Relaxed structures: PtNiSi2

The amount of Cu in PtNiSi2 was varied, by putting it in place of one Ni atom (next to 2 Ni, 2 Pt and 6 Si) in cells of 32 and 16 atoms. In each cell the atoms and the lattice relaxed.

PtNiSi2 (Pmc21), relaxed in PBE (VASP):
{"group": "Pmc2_1", "cell": {"a": 3.5, "b": 11.714, "c": 5.401}, "sites": [["Ni", "2a", 0, 0.0293, 0.501], ["Ni", "2b", 0.5, 0.2718, 0.9974], ["Pt", "2a", 0, 0.4681, 0.003], ["Pt", "2b", 0.5, 0.2145, 0.496], ["Si", "2a", 0, 0.1558, 0.1633], ["Si", "2a", 0, 0.3222, 0.6974], ["Si", "2b", 0.5, 0.0742, 0.8259], ["Si", "2b", 0.5, 0.408, 0.3161]]}

Cu substituting for Ni (next to 2 Ni, 2 Pt and 6 Si) in PtNiSi2 (Pmc21), 12.5% Cu, relaxed in PBE (VASP):
32
Lattice="-3.5086 -0.0066 -5.4287 3.5086 -0.0066 -5.4287 0 -11.7011 -0.0143" pbc="T T T"
Pt 0 -6.235 -10.853
Ni 0 -0.361 -10.82
Si 0 -9.839 -10.018
Si 0 -3.795 -9.803
Cu 0 -11.331 -8.134
Pt 0 -5.493 -8.139
Si 0 -1.871 -7.263
Si 0 -7.93 -7.087
Si -1.755 -4.791 -6.439
Si 1.755 -4.791 -6.439
Si -1.795 -10.807 -6.333
Si 1.795 -10.807 -6.333
Ni -1.74 -8.507 -5.451
Ni 1.74 -8.507 -5.451
Pt -1.759 -2.526 -5.466
Pt 1.759 -2.526 -5.466
Ni 0 -0.347 -5.466
Pt 0 -6.226 -5.425
Si 0 -9.89 -4.552
Si 0 -3.774 -4.364
Si -1.753 -6.926 -3.721
Si 1.753 -6.926 -3.721
Si -1.707 -0.914 -3.672
Si 1.707 -0.914 -3.672
Ni 0 -11.361 -2.716
Pt -1.754 -9.191 -2.74
Pt 1.754 -9.191 -2.74
Pt 0 -5.486 -2.712
Ni -1.753 -3.201 -2.74
Ni 1.753 -3.201 -2.74
Si 0 -1.831 -1.822
Si 0 -7.933 -1.649

Cu substituting for Ni (next to 2 Ni, 2 Pt and 6 Si) in PtNiSi2 (Pmc21), 25% Cu, relaxed in PBE (VASP):
16
Lattice="-3.5328 0 0 0 -0.0148 -5.4286 0 -11.7012 -0.0321" pbc="T T T"
Pt 0 -6.232 -5.437
Si 0 -9.839 -4.599
Si 0 -3.786 -4.38
Si -1.766 -6.922 -3.733
Si -1.766 -0.959 -3.681
Ni -1.766 -3.223 -2.754
Cu 0 -11.331 -2.714
Pt -1.766 -9.188 -2.744
Pt 0 -5.496 -2.725
Si 0 -1.882 -1.835
Si 0 -7.928 -1.665
Si -1.766 -4.799 -1.024
Si -1.766 -10.772 -0.867
Pt -1.766 -2.528 -0.056
Ni -1.766 -8.485 -0.034
Ni 0 -0.343 -0.01
